Monoclinic BaScAgSe3 from first principles

BaScAgSe3 was built from BaScCuSe3 (P21/m) by replacing Cu by Ag.

Structure relaxed by HSE06 in the program VASP. Also run on that structure: SCAN+rVV10 (VASP). Relaxed separately: r2SCAN (VASP) and the machine-learned potential PET-OMat-S+D3(BJ).

Computing times, on virtual CPUs of a shared Intel Xeon server
Method | k-points | One run
HSE06 (VASP) | 2×4×2 | 14 min on 16 CPUs
r2SCAN (VASP) | 3×6×3 | 3.6 min on 8 CPUs
SCAN+rVV10 (VASP) | 3×6×3 | 7 min on 4 CPUs
HSEsol (VASP) | 2×3×2 | 5.7 min on 12 CPUs
PET-OMat-S+D3(BJ) | n/a | under 1 s on 1 CPU
One run is the wall time to compute the 12-atom cell from scratch, at fixed geometry with those k-points, plus any analysis of its bands, orbitals and charges, which differs between methods. Semilocal runs correct the energies, forces and stresses of HSE06 (VASP) for a coarse k-mesh, and a single run's time leaves them out.

SCAN+rVV10 is the meta-GGA SCAN with nonlocal correlation for dispersion forces. SCAN+rVV10 typically makes a semiconductor's gap 0.8 eV too narrow. The HSE06 k-mesh is coarse, which can put its gap about 0.05 eV off.

Property | Method and value
Band gap (eV) | HSE06 gives 1.48, r2SCAN gives 0.93, SCAN+rVV10 gives 0.91
Formation energy (eV/atom) | HSE06 gives −1.662, r2SCAN gives −1.686, PET-OMat-S+D3(BJ) gives −1.467
Volume per atom (Å³) | HSE06 gives 26.03, r2SCAN gives 26.11, PET-OMat-S+D3(BJ) gives 25.13
Bulk modulus (GPa) | PET-OMat-S+D3(BJ) gives 49
Harmonic-mean electron mass (m_e) | r2SCAN gives 0.547
Harmonic-mean hole mass (m_e) | r2SCAN gives 0.53

In HSE06 the gap is indirect; the valence edge is mainly Se p and Ag d; the conduction edge is mainly Sc d. PBEsol in the program Quantum ESPRESSO disagrees on the band gap, giving 0.51 eV.

At 0 K, PET-OMat-S+D3(BJ) finds no imaginary vibration in a supercell of 24 atoms.

data_BaScAgSe3
_symmetry_space_group_name_H-M 'P21/m'
_symmetry_Int_Tables_number 11
_cell_length_a 8.345
_cell_length_b 4.149
_cell_length_c 9.445
_cell_angle_alpha 90
_cell_angle_beta 107.27
_cell_angle_gamma 90
loop_
_atom_site_label
_atom_site_fract_x
_atom_site_fract_y
_atom_site_fract_z
Sc1 0.3219 0.25 0.8461
Ag1 0.0881 0.75 0.5943
Se1 0.8898 0.25 0.1246
Se2 0.4554 0.25 0.1443
Se3 0.2659 0.25 0.5441
Ba1 0.2178 0.75 0.2563